Relaxed structures: Sr3CaIrO6

In Sr3CaIrO6, one O atom in 24 was replaced by P, S or Cl. All runs used one cell of 44 atoms, in which the atoms and the lattice relaxed.

P substituting for O in Sr3CaIrO6 (R-3c), 1 in 24, spin-polarized, relaxed in PBEsol:
44
Lattice="-0.0187 -5.594 -7.7055 4.8448 -2.7705 7.6979 -4.8786 -2.8117 7.7044" pbc="T T T"
Ca 0.038 -5.709 -4.869
P -0.759 -3.814 -3.174
O -1.007 -6.912 -3.144
O 1.607 -5.827 -3.135
Ir -0.069 -5.51 -1.947
O 0.622 -7.106 -0.713
O -1.68 -5.44 -0.66
O 0.984 -4.29 -0.645
Ca -0.066 -5.604 0.949
Sr 1.77 -2.498 0.924
Sr 1.72 -8.605 0.99
Sr -3.575 -5.626 0.992
O -3.244 -8.2 1.202
O 3.844 -7.073 1.151
O -0.623 -1.521 1.253
O 0.925 -6.918 2.598
Sr 2.878 -5.173 2.562
O 0.607 -4.076 2.603
O -1.643 -5.758 2.682
Sr -1.371 -8.397 2.898
Sr -1.776 -3.061 2.937
Ir 0.022 -5.613 3.848
Sr 1.617 -8.233 4.821
Sr 1.301 -2.793 4.83
Sr -2.922 -5.803 4.9
O 1.649 -5.46 5.028
O -0.659 -7.11 5.085
O -0.943 -4.276 5.096
O 0.578 -9.718 6.452
O -3.839 -4.103 6.514
O 3.21 -3.002 6.503
Sr -1.819 -8.676 6.686
Ca 0.026 -5.594 6.736
Sr -1.753 -2.52 6.743
Sr 3.481 -5.519 6.999
Ir -4.867 -2.819 7.699
O -0.977 -6.88 8.328
O 1.605 -5.734 8.447
O -0.668 -4.085 8.422
Ir -0.034 -5.583 9.622
O 0.677 -7.052 10.782
O -1.688 -5.414 10.816
O 0.897 -4.291 10.871
Ca -0.086 -5.705 12.507

S substituting for O in Sr3CaIrO6 (R-3c), 1 in 24, spin-polarized, relaxed in r2SCAN:
44
Lattice="-0.0073 -5.6449 -7.6923 4.9247 -2.8512 7.718 -4.918 -2.8557 7.7121" pbc="T T T"
Ca 0.059 -5.773 -4.874
S -0.67 -3.929 -3.219
O -0.966 -6.989 -3.102
O 1.65 -5.93 -3.085
Ir 0.027 -5.685 -1.882
O -1.617 -5.501 -0.686
O 1.048 -4.422 -0.656
O 0.657 -7.258 -0.634
Sr 1.769 -2.561 0.941
Sr 1.779 -8.739 1.021
Sr -3.605 -5.675 1.015
Ca -0.029 -5.691 0.985
O -3.256 -8.303 1.214
O 3.929 -7.227 1.18
O -0.639 -1.56 1.222
O 0.612 -4.118 2.614
O 0.95 -6.983 2.658
O -1.646 -5.865 2.68
Sr 2.926 -5.267 2.689
Sr -1.337 -8.538 2.932
Sr -1.787 -3.08 2.917
Ir -0.015 -5.666 3.873
Sr 1.711 -8.295 4.851
Sr -2.962 -5.904 4.9
Sr 1.343 -2.859 4.854
O -0.657 -7.215 5.115
O 1.569 -5.426 5.067
O -0.993 -4.343 5.091
O 0.668 -9.846 6.495
O -3.872 -4.156 6.519
O 3.3 -3.081 6.506
Sr -1.758 -8.826 6.746
Ca -0.009 -5.691 6.771
Sr -1.755 -2.572 6.761
Sr 3.498 -5.62 6.912
Ir -4.896 -2.869 7.692
O -0.987 -7.012 8.399
O 1.636 -5.854 8.428
O -0.665 -4.182 8.454
Ir 0.001 -5.678 9.645
O 0.744 -7.121 10.803
O -1.658 -5.512 10.86
O 0.976 -4.348 10.879
Ca -0.001 -5.752 12.526

S substituting for O in Sr3CaIrO6 (R-3c), 1 in 24, spin-polarized, relaxed in PBEsol:
44
Lattice="0.0063 -5.602 -7.6601 4.8844 -2.8219 7.6715 -4.8666 -2.8044 7.6666" pbc="T T T"
Ca 0.078 -5.728 -4.841
S -0.663 -3.905 -3.193
O -0.955 -6.947 -3.11
O 1.671 -5.879 -3.099
Ir 0.035 -5.636 -1.883
O 0.669 -7.177 -0.658
O -1.62 -5.451 -0.673
O 1.06 -4.359 -0.648
Sr 1.775 -2.543 0.926
Sr 1.781 -8.643 1.001
Sr -3.552 -5.629 1.001
Ca -0.024 -5.627 0.96
O -3.204 -8.224 1.193
O 3.905 -7.14 1.175
O -0.624 -1.538 1.21
O 0.96 -6.921 2.624
O 0.621 -4.083 2.607
O -1.626 -5.803 2.652
Sr 2.938 -5.235 2.661
Sr -1.319 -8.425 2.896
Sr -1.768 -3.052 2.903
Ir 0.006 -5.603 3.843
Sr 1.719 -8.214 4.814
Sr 1.335 -2.822 4.818
Sr -2.931 -5.825 4.867
O 1.6 -5.38 5.038
O -0.628 -7.12 5.067
O -0.958 -4.282 5.063
O 0.663 -9.744 6.447
O -3.84 -4.113 6.471
O 3.257 -3.033 6.472
Sr -1.741 -8.704 6.689
Ca 0.022 -5.604 6.72
Sr -1.745 -2.536 6.714
Sr 3.492 -5.567 6.869
Ir -4.852 -2.815 7.651
O -0.941 -6.921 8.34
O 1.64 -5.773 8.393
O -0.659 -4.113 8.391
Ir 0.015 -5.604 9.583
O 0.738 -7.064 10.746
O -1.631 -5.443 10.778
O 0.96 -4.294 10.812
Ca -0.006 -5.693 12.453

Cl substituting for O in Sr3CaIrO6 (R-3c), 1 in 24, spin-polarized, relaxed in r2SCAN:
44
Lattice="-0.0275 -5.6584 -7.7098 4.9313 -2.8006 7.7064 -4.901 -2.815 7.682" pbc="T T T"
Ca 0.083 -5.805 -4.892
Cl -0.66 -3.904 -3.256
O -1.022 -6.975 -3.184
O 1.673 -5.894 -3.163
Ir 0.009 -5.679 -1.895
O 0.615 -7.192 -0.685
O -1.69 -5.455 -0.675
O 1.039 -4.353 -0.642
Sr 1.805 -2.538 0.905
Sr 1.757 -8.688 0.982
Sr -3.609 -5.669 0.971
Ca -0.062 -5.629 0.951
O -3.233 -8.281 1.177
O 3.915 -7.192 1.202
O -0.616 -1.546 1.203
O 0.975 -6.946 2.605
Sr 2.902 -5.223 2.613
O 0.611 -4.081 2.611
O -1.635 -5.827 2.681
Sr -1.329 -8.489 2.878
Sr -1.804 -3.054 2.926
Ir 0.011 -5.627 3.847
Sr 1.715 -8.281 4.82
Sr 1.335 -2.793 4.832
Sr -2.912 -5.873 4.89
O 1.636 -5.418 5.012
O -0.62 -7.166 5.07
O -0.962 -4.305 5.096
O 0.623 -9.793 6.463
O -3.899 -4.131 6.469
O 3.253 -3.031 6.489
Sr -1.802 -8.746 6.686
Ca 0.042 -5.642 6.731
Sr -1.749 -2.517 6.737
Sr 3.538 -5.579 6.913
Ir -4.896 -2.828 7.67
O -0.963 -6.962 8.321
O 1.659 -5.783 8.431
O -0.621 -4.13 8.414
Ir 0.019 -5.628 9.612
O 0.698 -7.109 10.789
O -1.635 -5.466 10.787
O 0.986 -4.297 10.881
Ca -0.02 -5.679 12.495

Cl substituting for O in Sr3CaIrO6 (R-3c), 1 in 24, spin-polarized, relaxed in PBEsol:
44
Lattice="-0.0012 -5.5991 -7.6613 4.8801 -2.7992 7.6617 -4.8615 -2.7898 7.6533" pbc="T T T"
Ca 0.08 -5.741 -4.865
Cl -0.639 -3.878 -3.215
O -0.991 -6.908 -3.144
O 1.662 -5.837 -3.122
Ir 0.03 -5.637 -1.878
O 0.645 -7.137 -0.686
O -1.638 -5.423 -0.682
O 1.048 -4.339 -0.649
Sr 1.779 -2.522 0.904
Sr 1.771 -8.617 0.989
Sr -3.555 -5.615 0.983
Ca -0.044 -5.602 0.961
O -3.199 -8.214 1.18
O 3.9 -7.111 1.222
O -0.628 -1.545 1.213
O 0.974 -6.907 2.601
O -1.636 -5.782 2.646
Sr 2.91 -5.186 2.625
O 0.623 -4.063 2.594
Sr -1.319 -8.399 2.872
Sr -1.777 -3.049 2.903
Ir 0.017 -5.587 3.832
Sr 1.693 -8.196 4.805
Sr 1.332 -2.811 4.803
Sr -2.885 -5.799 4.861
O 1.656 -5.396 5.025
O -0.623 -7.101 5.058
O -0.938 -4.259 5.069
O 0.648 -9.699 6.43
O -3.859 -4.111 6.431
O 3.232 -3.008 6.467
Sr -1.748 -8.672 6.675
Ca 0.054 -5.582 6.704
Sr -1.754 -2.521 6.699
Sr 3.498 -5.538 6.872
Ir -4.855 -2.799 7.643
O -0.95 -6.889 8.307
O 1.652 -5.765 8.391
O -0.63 -4.082 8.367
Ir 0.011 -5.585 9.568
O 0.668 -7.084 10.754
O -1.644 -5.408 10.752
O 0.963 -4.28 10.806
Ca -0.021 -5.648 12.438
